Computed properties of AgAlSeS (I212121)

AgAlSeS was built from AgAlTe2 (I-42d) by replacing Te by Se, then replacing 50% of the Se by S in an ordered pattern.

We optimised the atoms and lattice with plane-wave PBEsol in GPAW, keeping the symmetry. We then ran the hybrid HSE03 (VASP) and r2SCAN (VASP) on the result. For comparison we relaxed it with the machine-learned potential MACE-MPA-0.

Computing times, on virtual CPUs of a shared server
Method | k-points | One run
PBEsol (GPAW) | 6×6×6 | 2.8 min on 2 CPUs
r2SCAN (VASP) | 6×6×6 | not given
HSE03 (VASP) | 3×3×3 | not given
MACE-MPA-0 | n/a | under 1 s on 1 CPU
One run is the wall time to compute the 8-atom cell from scratch, at fixed geometry with those k-points, plus any analysis of its bands, orbitals and charges, which differs between methods.

The formation energy's elemental references include the S8 molecule.

Property | Method and value
Band gap (eV) | PBEsol gives 1.45, HSE03 gives 2.48, r2SCAN gives 2.10
Formation energy (eV/atom) | PBEsol gives −0.659, MACE-MPA-0 gives −0.690
Volume per atom (Å³) | PBEsol gives 22.31, MACE-MPA-0 gives 23.52
Bulk modulus (GPa) | MACE-MPA-0 gives 53
Harmonic-mean electron mass (m_e) | PBEsol gives 0.167

In PBEsol the gap is direct; the valence edge is mainly Ag d, S p and Se p.

At 0 K, MACE-MPA-0 finds no imaginary vibration in a supercell of 64 atoms. Its PBEsol energy of mixing from AgAlSe2 and AgAlS2 in the I-42d structure is +5 meV/atom.

The crystal is orthorhombic (I212121). Its primitive cell in POSCAR format:
AgAlSeS
1.0
-2.9217 2.8427 5.3725
2.9217 -2.8427 5.3725
2.9217 2.8427 -5.3725
Al Ag Se S
2 2 2 2
Direct
0.5035 0.5035 0
0.2465 0.7465 0.5
0.0177 0.0177 0
0.7323 0.2323 0.5
0.147 0.125 0.522
0.603 0.625 0.478
0.875 0.4184 0.0434
0.375 0.8316 0.9566

Al has 2 S at 2.28 and 2 Se at 2.39 Å; Ag has 2 S at 2.51 and 2 Se at 2.62 Å.